Computed properties of NbSi4C5 (R3m)

This crystal was built from SnSi4C5 (R3m; itself made from SiC by substitution) by replacing Sn by Ge, then replacing Ge by Nb.

We optimised the atoms and lattice with plane-wave PBE in VASP, keeping the symmetry. For comparison we relaxed it with the machine-learned potential PET-MAD-S 1.6.

Computing times, on virtual CPUs of a shared server
Method | k-points | One run
PBE (VASP) | 12×12×12 | 4.5 min on 2 CPUs
PET-MAD-S 1.6 | n/a | under 1 s on 1 CPU
One run is the wall time to compute the 10-atom cell from scratch, at fixed geometry with those k-points, plus any analysis of its bands, orbitals and charges, which differs between methods.

The density of states is a broadened average over interpolated bands, and can be 20% or more from the value at the Fermi level itself. The formation energy's elemental references include diamond-cubic C.

The crystal is trigonal (R3m). Its primitive cell in fractional coordinates:
a, b, c = 3.135, 3.135, 13.329 Å; α, β, γ = 96.75°, 90°, 60°
C 0.8698 0.2604 0.3905
C 0.6001 0.7998 0.1997
C 0.3941 0.2118 0.8177
C 0.1399 0.7203 0.5804
C 0.9973 0.0054 0.0081
Si 0.918 0.1639 0.2459
Si 0.6485 0.7031 0.0546
Si 0.1877 0.6246 0.437
Si 0.0458 0.9084 0.8625
Nb 0.4488 0.1024 0.6536

Method | Formation energy (eV/atom) | Volume per atom (Å³) | Bulk modulus (GPa) | Density of states at E_F (states/eV per atom)
PBE | −0.105 | 11.24 | n/a | 0.25
PET-MAD-S 1.6 | −0.185 | 11.10 | 205 | n/a

It has no band gap in PBE, and the states at the Fermi level are mainly Nb d.

At 0 K, PET-MAD-S 1.6 finds no imaginary vibration in a supercell of 40 atoms.